Relaxed structures: ScCu3Ga2

In ScCu3Ga2, one Sc atom in 6 was replaced by Ti, Mn or Hf. All runs used one cell of 36 atoms, in which the atoms and the lattice relaxed.

ScCu3Ga2 (P63/mmc), relaxed in r2SCAN:
{"group": "P6_3/mmc", "cell": {"a": 4.136, "c": 11.678}, "sites": [["Cu", "2a", 0, 0, 0], ["Cu", "4f", "1/3", "2/3", 0.6355], ["Ga", "4f", "1/3", "2/3", 0.0883], ["Sc", "2b", 0, 0, 0.25]]}

ScCu3Ga2 (P63/mmc), relaxed in PBEsol:
{"group": "P6_3/mmc", "cell": {"a": 4.132, "c": 11.503}, "sites": [["Cu", "2a", 0, 0, 0], ["Cu", "4f", "1/3", "2/3", 0.635], ["Ga", "4f", "1/3", "2/3", 0.0917], ["Sc", "2b", 0, 0, 0.25]]}

ScCu3Ga2 (P63/mmc), relaxed in HSE06:
{"group": "P6_3/mmc", "cell": {"a": 4.172, "c": 11.795}, "sites": [["Cu", "2a", 0, 0, 0], ["Cu", "4f", "1/3", "2/3", 0.1368], ["Ga", "4f", "1/3", "2/3", 0.5876], ["Sc", "2b", 0, 0, 0.25]]}

Ti substituting for Sc in ScCu3Ga2 (P63/mmc), 1 in 6, relaxed in r2SCAN:
{"group": "P-62m", "cell": {"a": 7.154, "c": 11.574}, "sites": [["Cu", "2e", 0, 0, 0.2443], ["Cu", "4h", "1/3", "2/3", 0.2489], ["Cu", "6i", 0, 0.3274, 0.1116], ["Cu", "6i", 0, 0.6664, 0.3844], ["Ga", "6i", 0, 0.3327, 0.337], ["Ga", "6i", 0, 0.6645, 0.1573], ["Sc", "1b", 0, 0, 0.5], ["Sc", "2c", "1/3", "2/3", 0], ["Sc", "2d", "1/3", "2/3", 0.5], ["Ti", "1a", 0, 0, 0]]}

Ti substituting for Sc in ScCu3Ga2 (P63/mmc), 1 in 6, relaxed in PBEsol:
{"group": "P-62m", "cell": {"a": 7.143, "c": 11.423}, "sites": [["Cu", "2e", 0, 0, 0.2446], ["Cu", "4h", "1/3", "2/3", 0.2489], ["Cu", "6i", 0, 0.3281, 0.1122], ["Cu", "6i", 0, 0.6665, 0.3842], ["Ga", "6i", 0, 0.3328, 0.3401], ["Ga", "6i", 0, 0.6649, 0.1542], ["Sc", "1b", 0, 0, 0.5], ["Sc", "2c", "1/3", "2/3", 0], ["Sc", "2d", "1/3", "2/3", 0.5], ["Ti", "1a", 0, 0, 0]]}

Mn substituting for Sc in ScCu3Ga2 (P63/mmc), 1 in 6, spin-polarized, relaxed in r2SCAN:
{"group": "P-62m", "cell": {"a": 7.159, "c": 11.594}, "sites": [["Cu", "2e", 0, 0, 0.2447], ["Cu", "4h", "1/3", "2/3", 0.2482], ["Cu", "6i", 0, 0.3267, 0.1127], ["Cu", "6i", 0, 0.6663, 0.383], ["Ga", "6i", 0, 0.3324, 0.3386], ["Ga", "6i", 0, 0.663, 0.1582], ["Mn", "1a", 0, 0, 0], ["Sc", "1b", 0, 0, 0.5], ["Sc", "2c", "1/3", "2/3", 0], ["Sc", "2d", "1/3", "2/3", 0.5]]}

Mn substituting for Sc in ScCu3Ga2 (P63/mmc), 1 in 6, spin-polarized, relaxed in PBEsol:
{"group": "P-62m", "cell": {"a": 7.154, "c": 11.362}, "sites": [["Cu", "2e", 0, 0, 0.2435], ["Cu", "4h", "1/3", "2/3", 0.2478], ["Cu", "6i", 0, 0.3266, 0.1131], ["Cu", "6i", 0, 0.6666, 0.3817], ["Ga", "6i", 0, 0.3327, 0.3425], ["Ga", "6i", 0, 0.664, 0.1518], ["Mn", "1a", 0, 0, 0], ["Sc", "1b", 0, 0, 0.5], ["Sc", "2c", "1/3", "2/3", 0], ["Sc", "2d", "1/3", "2/3", 0.5]]}

Hf substituting for Sc in ScCu3Ga2 (P63/mmc), 1 in 6, relaxed in r2SCAN:
{"group": "P-62m", "cell": {"a": 7.162, "c": 11.653}, "sites": [["Cu", "2e", 0, 0, 0.2491], ["Cu", "4h", "1/3", "2/3", 0.2496], ["Cu", "6i", 0, 0.3324, 0.1134], ["Cu", "6i", 0, 0.6669, 0.3856], ["Ga", "6i", 0, 0.3334, 0.3379], ["Ga", "6i", 0, 0.6661, 0.1608], ["Hf", "1a", 0, 0, 0], ["Sc", "1b", 0, 0, 0.5], ["Sc", "2c", "1/3", "2/3", 0], ["Sc", "2d", "1/3", "2/3", 0.5]]}

Hf substituting for Sc in ScCu3Ga2 (P63/mmc), 1 in 6, relaxed in PBEsol:
{"group": "P-62m", "cell": {"a": 7.149, "c": 11.508}, "sites": [["Cu", "2e", 0, 0, 0.2493], ["Cu", "4h", "1/3", "2/3", 0.2498], ["Cu", "6i", 0, 0.3326, 0.1137], ["Cu", "6i", 0, 0.6669, 0.3856], ["Ga", "6i", 0, 0.3335, 0.3407], ["Ga", "6i", 0, 0.6661, 0.1583], ["Hf", "1a", 0, 0, 0], ["Sc", "1b", 0, 0, 0.5], ["Sc", "2c", "1/3", "2/3", 0], ["Sc", "2d", "1/3", "2/3", 0.5]]}

Hf substituting for Sc in ScCu3Ga2 (P63/mmc), 1 in 6, relaxed in HSE06:
{"group": "P-62m", "cell": {"a": 7.228, "c": 11.752}, "sites": [["Cu", "2e", 0, 0, 0.2492], ["Cu", "4h", "1/3", "2/3", 0.2494], ["Cu", "6i", 0, 0.3331, 0.1124], ["Cu", "6i", 0, 0.6669, 0.3865], ["Ga", "6i", 0, 0.3335, 0.3374], ["Ga", "6i", 0, 0.6668, 0.1605], ["Hf", "1a", 0, 0, 0], ["Sc", "1b", 0, 0, 0.5], ["Sc", "2c", "1/3", "2/3", 0], ["Sc", "2d", "1/3", "2/3", 0.5]]}
